Relaxed structures: Au4SnSb

In Au4SnSb at 8 GPa, every Sb atom was replaced by In or Bi. Each began in the structure of Au4SnSb, and the atoms and the lattice relaxed at 8 GPa within its symmetry.

Au4SnSb (R3), at 8 GPa, relaxed in r2SCAN (VASP):
{"group": "R3", "cell": {"a": 5.459, "c": 13.505}, "sites": [["Au", "3a", 0, 0, 0.6682], ["Au", "9b", 0.0008, 0.5837, 0.1675], ["Sb", "3a", 0, 0, 0.2937], ["Sn", "3a", 0, 0, 0.0357]]}

Au4SnIn (R3), at 8 GPa, relaxed in r2SCAN (VASP):
{"group": "R3", "cell": {"a": 5.465, "c": 13.051}, "sites": [["Au", "3a", 0, 0, 0.3334], ["Au", "9b", 0.0605, 0.7256, 0.1671], ["In", "3a", 0, 0, 0.6908], ["Sn", "3a", 0, 0, 0.9746]]}

Au4SnIn (R3), at 8 GPa, relaxed in PBE (VASP):
{"group": "R3", "cell": {"a": 5.472, "c": 13.322}, "sites": [["Au", "3a", 0, 0, 0.3335], ["Au", "9b", 0.0734, 0.739, 0.167], ["In", "3a", 0, 0, 0.6956], ["Sn", "3a", 0, 0, 0.97]]}

Au4SnBi (R3), at 8 GPa, relaxed in r2SCAN (VASP):
{"group": "R3", "cell": {"a": 5.499, "c": 13.598}, "sites": [["Au", "3a", 0, 0, 0.3339], ["Au", "9b", 0.0001, 0.5664, 0.8342], ["Bi", "3a", 0, 0, 0.7048], ["Sn", "3a", 0, 0, 0.9589]]}

Au4SnBi (R3), at 8 GPa, relaxed in PBE (VASP):
{"group": "R3", "cell": {"a": 5.534, "c": 13.661}, "sites": [["Au", "3a", 0, 0, 0.6663], ["Au", "9b", 0.1088, 0.7753, 0.4994], ["Bi", "3a", 0, 0, 0.2947], ["Sn", "3a", 0, 0, 0.0407]]}
